Nb2ReS4Se2 (P3m1)

This crystal was built from Ta2WS4Se2 (P3m1) by replacing W by Re, then replacing Ta by Nb.

How was it computed?
Our DFT code relaxed the cell in rVV10, with our DFT code's soft PAW datasets, plane waves to 420 eV, Gaussian smearing of 0.1 eV. That geometry also served for the hybrid HSE06+D3(BJ) (our DFT code).

Computing times, on virtual CPUs of a shared AMD EPYC server
Method | k-points | One run
rVV10 (our DFT code) | 10×10×2 | 71 s on 1 CPU
r2SCAN+D3(BJ) (GPAW) | 10×10×2 | not given
v2-sregTM (VASP) | 10×10×2 | not given
HSE06+D3(BJ) (our DFT code) | 10×10×2 | 2 min on 8 CPUs
One run is the wall time to compute the 9-atom cell from scratch, at fixed geometry with those k-points, plus any analysis of its bands, orbitals and charges, which differs between methods.

A machine-learned potential finds that this structure, once disturbed, distorts and gains at least 34 meV per atom. The formation energy's elemental references include the S8 molecule. HSE06+D3(BJ) tends to make a metal's bands too wide and its moments too large, so a GGA is often nearer to measurement. The density of states is a broadened average over interpolated bands, and can be 20% or more from the value at the Fermi level itself. Bulk Nb2ReS4Se2 was computed with parallel spins. At its relaxed geometry under rVV10, the lower of two antiparallel starts ends within 15 meV per magnetic atom, so the true order is left open. The geometry comes from the rVV10 functional, which tends to make lattice constants too large, by up to about 3%. A review of the runs doubts the spin moment per atom from r2SCAN+D3(BJ) (GPAW), as a missing or small moment may come from starting with too little spin, or none.

Where are the atoms?
{"space_group": "P3m1 (No. 156)", "abc_angstrom": [3.39, 3.39, 18.797], "angles": [90, 90, 120], "sites": [["S", "1a", 0, 0, 0.2411], ["S", "1a", 0, 0, 0.4077], ["S", "1b", 0.3333, 0.6667, 0.0827], ["S", "1b", 0.3333, 0.6667, 0.916], ["Se", "1b", 0.3333, 0.6667, 0.5604], ["Se", "1b", 0.3333, 0.6667, 0.7343], ["Nb", "1a", 0, 0, 0.9998], ["Nb", "1b", 0.3333, 0.6667, 0.3235], ["Re", "1a", 0, 0, 0.6477]]}

What does the calculation predict?
Property | rVV10 | HSE06+D3(BJ)
Formation energy (eV/atom) | −0.803 | n/a
Spin moment per atom (μB) | 0.09 | 0.27
Volume per atom (Å³) | 20.78 | n/a
Density of states at E_F (states/eV per atom) | 0.80 | 0.40

It has no band gap in rVV10, and the states at the Fermi level are mainly Nb d and Re d. It has none in HSE06+D3(BJ) either. With 14×14×3 k-points in place of 10×10×2, rVV10 gives a spin moment per atom of 0.06 μB. The hybrid HISS in our DFT code has no result, as its electronic state failed the program's own checks.